Crystal record: RhCu2Al2 (Cm)

This crystal was modelled from AgCu2Al2 (Cm; itself made from Cu by substitution) by replacing Ag by Rh.

Structure relaxed by r2SCAN in a DFT program. Relaxed separately: PBEsol.

Computing times, on virtual CPUs of a shared AMD EPYC server
Method | k-points | One run
r2SCAN | 12×12×8 | 2.5 min on 1 CPU
PBEsol | 12×12×8 | 92 s on 1 CPU
r2SCAN+rVV10+SOC | 12×12×8 | 2.7 min on 2 CPUs
HSE06 | 10×10×7 | 62 s on 6 CPUs
One run is the wall time to compute the 5-atom cell from scratch, at fixed geometry with those k-points, plus any analysis of its bands, orbitals and charges, which differs between methods.

The plasma energy is the unscreened one, from the bands' slopes on the Fermi surface, which was sampled on a fine grid of its own, and not on the k-mesh. It is not the plasmon's energy, which is shifted by transitions between bands. Among metals that have been measured, Drude fits to optical data mostly come within 10% of such values for simple and noble metals. They are up to about 40% lower for transition metals and their compounds, and lower still for strongly correlated ones. The mean over directions is a root mean square. The resistivity is only the part that phonons cause in a perfect, ordered crystal, by the Boltzmann equation with harmonic phonons and no thermal expansion. In tests, half of 74 compounds measured 1.1 to 2 times r2SCAN's value, or 1.2 to 2.1 times PBEsol's, in part from their defects. A quarter measured more, carbides often several times as much, and a few about a third less than was computed. The mean over directions is the inverse of the mean conductivity, and is near a polycrystal's value.

Property | Method and value
Formation energy (eV/atom) | r2SCAN gives −0.482, PBEsol gives −0.458
Volume per atom (Å³) | r2SCAN gives 12.99, PBEsol gives 12.90
Resistivity from phonons at 300 K (mean over directions), in μΩ cm | PBEsol gives 19.1
Drude plasma energy (mean over directions), in eV | r2SCAN gives 5.17, PBEsol gives 5.06

It has no band gap in r2SCAN. It has none in HSE06 either. The machine-learned potential MACE-MPA-0 has no result, as it relaxes the parent to another structure.

At 0 K, r2SCAN finds an imaginary vibration in a supercell of 160 atoms, which may only come from too few k-points, though PBEsol finds no imaginary vibration in a supercell of 160 atoms.

The crystal is monoclinic (Cm). Its primitive cell in fractional coordinates:
a, b, c = 4.598, 4.598, 6.124 Å; α, β, γ = 130.85°, 130.85°, 45.31°
Al 0.7984 0.7984 0.2256
Al 0.2103 0.2103 0.7891
Cu 0.0066 0.0066 0.9901
Cu 0.4112 0.4112 0.6221
Rh 0.5735 0.5735 0.373